Relaxed structures: CsLiTeCl6

Hydrostatic pressure was applied to CsLiTeCl6. The atoms and the lattice relaxed at each pressure.

CsLiTeCl6 (P312), relaxed in LDA (GPAW):
{"group": "P312", "cell": {"a": 6.412, "c": 7.601}, "sites": [["Cl", "6l", 0.0047, 0.3673, 0.6905], ["Cs", "1a", 0, 0, 0], ["Li", "1d", "1/3", "2/3", 0.5], ["Te", "1f", "2/3", "1/3", 0.5]]}

CsLiTeCl6 (P312), relaxed in r2SCAN+D4 (our DFT code):
{"group": "P312", "cell": {"a": 6.607, "c": 7.841}, "sites": [["Cl", "6l", 0.3677, 0.001, 0.687], ["Cs", "1a", 0, 0, 0], ["Li", "1d", "1/3", "2/3", 0.5], ["Te", "1f", "2/3", "1/3", 0.5]]}

CsLiTeCl6 (P312), at 2 GPa, relaxed in r2SCAN (our DFT code):
{"group": "P312", "cell": {"a": 6.473, "c": 7.461}, "sites": [["Cl", "6l", 0.0047, 0.3738, 0.6974], ["Cs", "1a", 0, 0, 0], ["Li", "1d", "1/3", "2/3", 0.5], ["Te", "1f", "2/3", "1/3", 0.5]]}

CsLiTeCl6 (P312), at 2 GPa, relaxed in PBEsol (VASP):
{"group": "P312", "cell": {"a": 6.448, "c": 7.261}, "sites": [["Cl", "6l", 0.0065, 0.38, 0.7029], ["Cs", "1a", 0, 0, 0], ["Li", "1d", "1/3", "2/3", 0.5], ["Te", "1f", "2/3", "1/3", 0.5]]}

CsLiTeCl6 (P312), at 2 GPa, relaxed in LDA (GPAW):
{"group": "P312", "cell": {"a": 6.292, "c": 7.243}, "sites": [["Cl", "6l", 0.01, 0.3761, 0.7014], ["Cs", "1a", 0, 0, 0], ["Li", "1d", "1/3", "2/3", 0.5], ["Te", "1f", "2/3", "1/3", 0.5]]}

CsLiTeCl6 (P312), at 4 GPa, relaxed in r2SCAN (our DFT code):
{"group": "P312", "cell": {"a": 6.598, "c": 6.461}, "sites": [["Cl", "6l", 0.0062, 0.4144, 0.7354], ["Cs", "1a", 0, 0, 0], ["Li", "1d", "1/3", "2/3", 0.5], ["Te", "1f", "2/3", "1/3", 0.5]]}

CsLiTeCl6 (P312), at 4 GPa, relaxed in PBEsol (VASP):
{"group": "P312", "cell": {"a": 6.534, "c": 6.364}, "sites": [["Cl", "6l", 0.0082, 0.4177, 0.7389], ["Cs", "1a", 0, 0, 0], ["Li", "1d", "1/3", "2/3", 0.5], ["Te", "1f", "2/3", "1/3", 0.5]]}

CsLiTeCl6 (P312), at 4 GPa, relaxed in LDA (GPAW):
{"group": "P312", "cell": {"a": 6.452, "c": 6.207}, "sites": [["Cl", "6l", 0.01, 0.4243, 0.745], ["Cs", "1a", 0, 0, 0], ["Li", "1d", "1/3", "2/3", 0.5], ["Te", "1f", "2/3", "1/3", 0.5]]}

CsLiTeCl6 (P312), at 6 GPa, relaxed in r2SCAN (our DFT code):
{"group": "P312", "cell": {"a": 6.522, "c": 6.264}, "sites": [["Cl", "6l", 0.0089, 0.4207, 0.7426], ["Cs", "1a", 0, 0, 0], ["Li", "1d", "1/3", "2/3", 0.5], ["Te", "1f", "2/3", "1/3", 0.5]]}

CsLiTeCl6 (P312), at 6 GPa, relaxed in PBEsol (VASP):
{"group": "P312", "cell": {"a": 6.454, "c": 6.193}, "sites": [["Cl", "6l", 0.011, 0.4234, 0.7455], ["Cs", "1a", 0, 0, 0], ["Li", "1d", "1/3", "2/3", 0.5], ["Te", "1f", "2/3", "1/3", 0.5]]}

CsLiTeCl6 (P312), at 6 GPa, relaxed in LDA (GPAW):
{"group": "P312", "cell": {"a": 6.374, "c": 6.088}, "sites": [["Cl", "6l", 0.0123, 0.4281, 0.7494], ["Cs", "1a", 0, 0, 0], ["Li", "1d", "1/3", "2/3", 0.5], ["Te", "1f", "2/3", "1/3", 0.5]]}

CsLiTeCl6 (P312), at 8 GPa, relaxed in r2SCAN (our DFT code):
{"group": "P312", "cell": {"a": 6.448, "c": 6.151}, "sites": [["Cl", "6l", 0.0111, 0.4237, 0.7464], ["Cs", "1a", 0, 0, 0], ["Li", "1d", "1/3", "2/3", 0.5], ["Te", "1f", "2/3", "1/3", 0.5]]}

CsLiTeCl6 (P312), at 8 GPa, relaxed in PBEsol (VASP):
{"group": "P312", "cell": {"a": 6.382, "c": 6.078}, "sites": [["Cl", "6l", 0.0131, 0.4266, 0.7494], ["Cs", "1a", 0, 0, 0], ["Li", "1d", "1/3", "2/3", 0.5], ["Te", "1f", "2/3", "1/3", 0.5]]}

CsLiTeCl6 (P312), at 8 GPa, relaxed in LDA (GPAW):
{"group": "P312", "cell": {"a": 6.309, "c": 5.999}, "sites": [["Cl", "6l", 0.0141, 0.43, 0.7522], ["Cs", "1a", 0, 0, 0], ["Li", "1d", "1/3", "2/3", 0.5], ["Te", "1f", "2/3", "1/3", 0.5]]}

CsLiTeCl6 (P312), at 8 GPa, relaxed in r2SCAN+D4 (our DFT code):
{"group": "P312", "cell": {"a": 6.433, "c": 6.128}, "sites": [["Cl", "6l", 0.0116, 0.424, 0.747], ["Cs", "1a", 0, 0, 0], ["Li", "1d", "1/3", "2/3", 0.5], ["Te", "1f", "2/3", "1/3", 0.5]]}
